Relaxed structures: AgCuO2

Films of AgCuO2 with (010) faces were cut to different thicknesses. Each has the bulk's composition, and bare surfaces. Indices refer to the conventional cell of the ordered crystal (P21/c). The in-plane lattice was held at the bulk's, and all atoms relaxed.

The (010) surface of AgCuO2 (P21/c), 4.9 Å film, relaxed in r2SCAN:
12
Lattice="5.1004 0.0445 0 -1.8807 5.5213 0 0 0 17.3134" pbc="T T F"
O 2.078 0.954 6.864
Ag -1.734 5.477 7.062
Cu 1.356 2.53 7.257
O 0.11 3.795 7.579
O 2.724 3.633 7.841
Ag 2.55 0.022 8.657
Cu -0.94 2.761 8.657
O 0.496 1.933 9.472
O 3.11 1.77 9.735
Cu 1.864 3.036 10.057
Ag 4.954 0.089 10.251
O 1.142 4.612 10.45

The (010) surface of AgCuO2 (P21/c), 4.9 Å film, relaxed in PBEsol:
12
Lattice="5.1082 -0.0005 0 -1.9319 5.4839 0 0 0 17.3134" pbc="T T F"
O 2.02 0.89 6.878
Ag 0.089 0.001 7.181
Cu 1.307 2.466 7.265
O 0.099 3.763 7.579
O 2.724 3.539 7.759
Ag 2.554 0 8.657
Cu -0.966 2.742 8.657
O 0.452 1.944 9.554
O 3.077 1.721 9.734
Cu 1.869 3.018 10.048
Ag 3.087 5.482 10.132
O 1.156 4.594 10.435

The (010) surface of AgCuO2 (P21/c), 6.5 Å film, relaxed in r2SCAN:
16
Lattice="5.1004 0.0445 0 -1.8807 5.5213 0 0 0 18.9439" pbc="T T F"
Ag -0.099 0.378 6.993
O 2.762 1.214 6.998
Cu 1.588 2.542 7.315
O 0.226 3.741 7.528
O 2.97 4.247 8.559
Cu -0.894 2.858 8.712
Ag 0.681 5.496 8.651
O 0.545 1.742 9.157
O 3.095 1.765 9.787
Cu 1.657 2.88 10.232
Ag 3.231 5.518 10.293
O 0.42 4.225 10.385
O 2.776 3.763 11.416
Cu 4.138 2.565 11.629
O 0.211 1.192 11.946
Ag 2.451 0.4 11.951

The (010) surface of AgCuO2 (P21/c), 6.5 Å film, relaxed in PBEsol:
16
Lattice="5.1082 -0.0005 0 -1.9319 5.4839 0 0 0 18.9439" pbc="T T F"
Ag 4.948 0.432 7.048
O 2.741 1.161 6.985
Cu 1.586 2.495 7.32
O 0.23 3.689 7.534
O 2.972 4.202 8.555
Ag 0.634 5.427 8.645
Cu -0.916 2.827 8.712
O 0.51 1.701 9.182
O 3.064 1.701 9.762
Cu 1.638 2.827 10.232
Ag 3.188 5.426 10.299
O 0.418 4.202 10.389
O 2.784 3.689 11.41
Cu 4.14 2.495 11.624
Ag 2.394 0.432 11.896
O 0.187 1.161 11.959

The (010) surface of AgCuO2 (P21/c), 8.2 Å film, relaxed in r2SCAN:
20
Lattice="5.1004 0.0445 0 -1.8807 5.5213 0 0 0 20.5745" pbc="T T F"
O 2.041 0.987 6.529
Ag -1.454 5.261 6.932
Cu 1.402 2.481 7.172
O 0.118 3.686 7.568
O 2.663 3.659 7.908
Ag 0.885 5.497 8.598
Cu 4.105 2.758 8.65
O 0.5 1.754 9.213
O 3.066 1.758 9.791
Ag 0 0 10.287
Cu 1.61 2.783 10.287
O 0.154 3.808 10.784
O 2.719 3.812 11.362
Cu -0.885 2.808 11.924
Ag 2.335 0.069 11.977
O 0.557 1.907 12.667
O 3.102 1.879 13.006
Cu 1.818 3.085 13.402
Ag 4.674 0.304 13.643
O 1.178 4.579 14.045

The (010) surface of AgCuO2 (P21/c), 8.2 Å film, relaxed in PBEsol:
20
Lattice="5.1082 -0.0005 0 -1.9319 5.4839 0 0 0 20.5745" pbc="T T F"
O 1.995 0.941 6.529
Ag -1.504 5.216 7.002
Cu 1.367 2.438 7.184
O 0.098 3.674 7.573
O 2.627 3.62 7.946
Ag 0.815 5.442 8.613
Cu 4.083 2.706 8.664
O 0.469 1.726 9.212
O 3.044 1.697 9.799
Ag 0 0 10.287
Cu 1.588 2.742 10.287
O 0.133 3.787 10.776
O 2.708 3.757 11.363
Cu -0.906 2.778 11.911
Ag 2.361 0.041 11.961
O 0.549 1.864 12.629
O 3.078 1.81 13.002
Cu 1.809 3.046 13.391
Ag 4.68 0.267 13.573
O 1.181 4.543 14.045

The (010) surface of AgCuO2 (P21/c), 9.8 Å film, relaxed in r2SCAN:
24
Lattice="5.1004 0.0445 0 -1.8807 5.5213 0 0 0 22.205" pbc="T T F"
O 2.13 1.139 6.553
Ag -1.373 5.415 6.928
Cu 1.455 2.622 7.185
O 0.171 3.83 7.574
O 2.72 3.815 7.885
Ag 2.854 0.108 8.618
Cu -0.955 2.86 8.643
O 0.545 1.902 9.19
O 3.103 1.916 9.79
Ag 0.145 0.11 10.252
Cu 1.633 2.914 10.302
O 0.18 3.937 10.828
O 2.73 3.96 11.377
Cu -0.917 2.892 11.903
Ag 2.695 0.132 11.953
O 0.553 1.893 12.415
O 3.095 1.925 13.015
Ag 0.304 0.086 13.587
Cu 1.595 2.882 13.562
O 0.17 3.793 14.32
O 2.721 3.852 14.631
Cu 4.005 2.644 15.02
Ag 1.177 5.437 15.277
O 4.68 1.161 15.652

The (010) surface of AgCuO2 (P21/c), 9.8 Å film, relaxed in PBEsol:
24
Lattice="5.1082 -0.0005 0 -1.9319 5.4839 0 0 0 22.205" pbc="T T F"
O 2.088 1.086 6.551
Ag -1.419 5.36 6.994
Cu 1.428 2.573 7.197
O 0.162 3.814 7.581
O 2.694 3.767 7.924
Ag 2.821 0.089 8.638
Cu -0.974 2.849 8.659
O 0.527 1.873 9.193
O 3.097 1.849 9.8
Ag 0.126 0.113 10.247
Cu 1.629 2.871 10.305
O 0.182 3.914 10.826
O 2.736 3.914 11.379
Cu -0.925 2.872 11.9
Ag 2.681 0.112 11.958
O 0.543 1.85 12.405
O 3.081 1.873 13.012
Cu 1.581 2.848 13.546
Ag 0.267 0.089 13.567
O 0.14 3.768 14.281
O 2.716 3.814 14.624
Cu 3.982 2.573 15.008
Ag 1.135 5.36 15.211
O 4.642 1.086 15.654
